Relaxed structures: SnSiGe2

Biaxial strain was applied to SnSiGe2 in the (001) plane. Positive strain is tensile. Indices refer to the conventional cell of the ordered crystal (Cm). On the cubic axes of the simpler crystal in which Si and Sn aren't told apart, (001) is of the type {311}. The atoms and the rest of the lattice relaxed, so that the only stress is the imposed one.

SnSiGe2 (Cm), relaxed in r2SCAN (VASP):
{"group": "Cm", "cell": {"a": 13.625, "b": 4.115, "c": 7.151, "beta": 99.87}, "sites": [["Ge", "2a", 0.0565, 0, 0.7063], ["Ge", "2a", 0.0682, 0.5, 0.1701], ["Ge", "2a", 0.3013, 0, 0.4145], ["Ge", "2a", 0.3234, 0.5, 0.9604], ["Si", "2a", 0.0029, 0, 0.0074], ["Si", "2a", 0.2481, 0.5, 0.2416], ["Sn", "2a", 0.2521, 0, 0.7563], ["Sn", "2a", 0.4974, 0, 0.4934]]}

SnSiGe2 (Cm), relaxed in WC (SIESTA):
{"group": "Cm", "cell": {"a": 13.699, "b": 4.139, "c": 7.185, "beta": 99.91}, "sites": [["Ge", "2a", 0.1766, 0, 0.0395], ["Ge", "2a", 0.1986, 0.5, 0.5847], ["Ge", "2a", 0.4317, 0, 0.8303], ["Ge", "2a", 0.4436, 0.5, 0.2944], ["Si", "2a", 0.2518, 0, 0.7577], ["Si", "2a", 0.4971, 0.5, 0.9924], ["Sn", "2a", 0.0026, 0.5, 0.5076], ["Sn", "2a", 0.2481, 0.5, 0.2434]]}

SnSiGe2 (Cm), -1% biaxial strain in the (001) plane, relaxed in r2SCAN (VASP):
8
Lattice="-5.8711 -3.9003 -0.0148 -7.0491 -0.001 -0.0147 1.1491 0.3468 -7.0856" pbc="T T T"
Ge -9.532 -2.878 -6.833
Sn -2.392 -0.722 -5.363
Ge 0.085 0.025 -5.008
Sn -5.865 -1.771 -3.507
Ge -3.414 -1.031 -2.949
Si -9.389 -2.835 -1.736
Ge -7.144 -2.157 -1.222
Si -0.03 -0.009 -0.049

SnSiGe2 (Cm), -1% biaxial strain in the (001) plane, relaxed in PBE (GPAW):
{"group": "Cm", "cell": {"a": 13.66, "b": 4.123, "c": 7.28, "beta": 99.5}, "sites": [["Ge", "2a", 0.177, 0, 0.0394], ["Ge", "2a", 0.1987, 0.5, 0.5846], ["Ge", "2a", 0.432, 0, 0.8297], ["Ge", "2a", 0.4437, 0.5, 0.2936], ["Si", "2a", 0.2517, 0, 0.7581], ["Si", "2a", 0.4971, 0.5, 0.993], ["Sn", "2a", 0.0022, 0.5, 0.5073], ["Sn", "2a", 0.2477, 0.5, 0.2443]]}

SnSiGe2 (Cm), -1% biaxial strain in the (001) plane, relaxed in WC (SIESTA):
{"group": "Cm", "cell": {"a": 13.566, "b": 4.099, "c": 7.223, "beta": 99.52}, "sites": [["Ge", "2a", 0.177, 0, 0.0394], ["Ge", "2a", 0.1988, 0.5, 0.5845], ["Ge", "2a", 0.432, 0, 0.83], ["Ge", "2a", 0.4438, 0.5, 0.2938], ["Si", "2a", 0.2516, 0, 0.7577], ["Si", "2a", 0.497, 0.5, 0.9927], ["Sn", "2a", 0.0022, 0.5, 0.5077], ["Sn", "2a", 0.2477, 0.5, 0.2443]]}

SnSiGe2 (Cm), +1% biaxial strain in the (001) plane, relaxed in r2SCAN (VASP):
8
Lattice="-5.9897 -3.9791 0.0138 -7.1914 -0.001 0.0138 1.2008 0.3625 -7.0046" pbc="T T T"
Ge -9.705 -2.93 -6.701
Sn -2.41 -0.728 -5.294
Ge 0.099 0.03 -4.943
Sn -5.959 -1.8 -3.446
Ge -3.478 -1.05 -2.892
Si -9.569 -2.89 -1.67
Ge -7.288 -2.201 -1.177
Si -0.027 -0.008 -0.054

SnSiGe2 (Cm), +1% biaxial strain in the (001) plane, relaxed in PBE (GPAW):
{"group": "Cm", "cell": {"a": 13.936, "b": 4.206, "c": 7.207, "beta": 100.26}, "sites": [["Ge", "2a", 0.0568, 0, 0.7056], ["Ge", "2a", 0.0684, 0.5, 0.1703], ["Ge", "2a", 0.3017, 0, 0.4147], ["Ge", "2a", 0.3235, 0.5, 0.9598], ["Si", "2a", 0.0028, 0, 0.0076], ["Si", "2a", 0.248, 0.5, 0.2416], ["Sn", "2a", 0.2517, 0, 0.7569], ["Sn", "2a", 0.4971, 0, 0.4935]]}

SnSiGe2 (Cm), +1% biaxial strain in the (001) plane, relaxed in WC (SIESTA):
{"group": "Cm", "cell": {"a": 13.84, "b": 4.182, "c": 7.146, "beta": 100.34}, "sites": [["Ge", "2a", 0.0568, 0, 0.7053], ["Ge", "2a", 0.0684, 0.5, 0.1697], ["Ge", "2a", 0.3016, 0, 0.4147], ["Ge", "2a", 0.3236, 0.5, 0.9602], ["Si", "2a", 0.0028, 0, 0.008], ["Si", "2a", 0.248, 0.5, 0.2422], ["Sn", "2a", 0.2517, 0, 0.7571], ["Sn", "2a", 0.4971, 0, 0.4929]]}

SnSiGe2 (Cm), +2% biaxial strain in the (001) plane, relaxed in r2SCAN (VASP):
8
Lattice="-6.049 -4.0185 0.0291 -7.2626 -0.0011 0.0291 1.2273 0.3706 -6.9662" pbc="T T T"
Ge -9.789 -2.956 -6.636
Sn -2.418 -0.73 -5.261
Ge 0.107 0.032 -4.912
Sn -6.007 -1.814 -3.414
Ge -3.509 -1.059 -2.865
Si -9.659 -2.917 -1.637
Ge -7.36 -2.222 -1.153
Si -0.026 -0.008 -0.056

SnSiGe2 (Cm), +2% biaxial strain in the (001) plane, relaxed in PBE (GPAW):
{"group": "Cm", "cell": {"a": 14.074, "b": 4.248, "c": 7.168, "beta": 100.64}, "sites": [["Ge", "2a", 0.057, 0, 0.7051], ["Ge", "2a", 0.0686, 0.5, 0.1702], ["Ge", "2a", 0.3019, 0, 0.4142], ["Ge", "2a", 0.3238, 0.5, 0.9594], ["Si", "2a", 0.0026, 0, 0.0081], ["Si", "2a", 0.2479, 0.5, 0.2416], ["Sn", "2a", 0.2514, 0, 0.7576], ["Sn", "2a", 0.4968, 0, 0.4938]]}

SnSiGe2 (Cm), +2% biaxial strain in the (001) plane, relaxed in WC (SIESTA):
{"group": "Cm", "cell": {"a": 13.977, "b": 4.223, "c": 7.106, "beta": 100.78}, "sites": [["Ge", "2a", 0.057, 0, 0.705], ["Ge", "2a", 0.0686, 0.5, 0.1698], ["Ge", "2a", 0.3018, 0, 0.4141], ["Ge", "2a", 0.3239, 0.5, 0.9595], ["Si", "2a", 0.0027, 0, 0.0086], ["Si", "2a", 0.248, 0.5, 0.242], ["Sn", "2a", 0.2514, 0, 0.7576], ["Sn", "2a", 0.4968, 0, 0.4934]]}

SnSiGe2 (Cm), +2% biaxial strain in the (001) plane, other dimensions held, relaxed in r2SCAN (VASP):
8
Lattice="-6.049 -4.0185 -0.0042 -7.2627 -0.0011 -0.0048 1.1944 0.3616 -7.0404" pbc="T T T"
Ge -9.818 -2.964 -6.761
Sn -2.446 -0.738 -5.333
Ge 0.084 0.026 -4.968
Sn -6.025 -1.819 -3.487
Ge -3.522 -1.063 -2.917
Si -9.667 -2.919 -1.706
Ge -7.363 -2.223 -1.205
Si -0.027 -0.008 -0.054

SnSiGe2 (Cm), +2% biaxial strain in the (001) plane, other dimensions held, relaxed in PBE (GPAW):
8
Lattice="-6.1221 -4.0677 -0.0032 -7.3503 -0.0013 -0.0061 1.2076 0.3699 -7.1397" pbc="T T T"
Ge -9.937 -2.996 -6.857
Sn -2.476 -0.743 -5.41
Ge 0.084 0.028 -5.036
Sn -6.099 -1.839 -3.533
Ge -3.566 -1.076 -2.962
Si -9.784 -2.954 -1.732
Ge -7.452 -2.25 -1.221
Si -0.027 -0.008 -0.054

SnSiGe2 (Cm), +2% biaxial strain in the (001) plane, other dimensions held, relaxed in WC (SIESTA):
8
Lattice="-6.0797 -4.0418 0.0008 -7.3007 0.0008 0.001 1.2062 0.3639 -7.0741" pbc="T T T"
Ge -9.864 -2.98 -6.787
Sn -2.453 -0.741 -5.358
Ge 0.088 0.026 -4.986
Sn -6.052 -1.828 -3.491
Ge -3.537 -1.068 -2.932
Si -9.715 -2.934 -1.711
Ge -7.401 -2.235 -1.202
Si -0.028 -0.009 -0.056
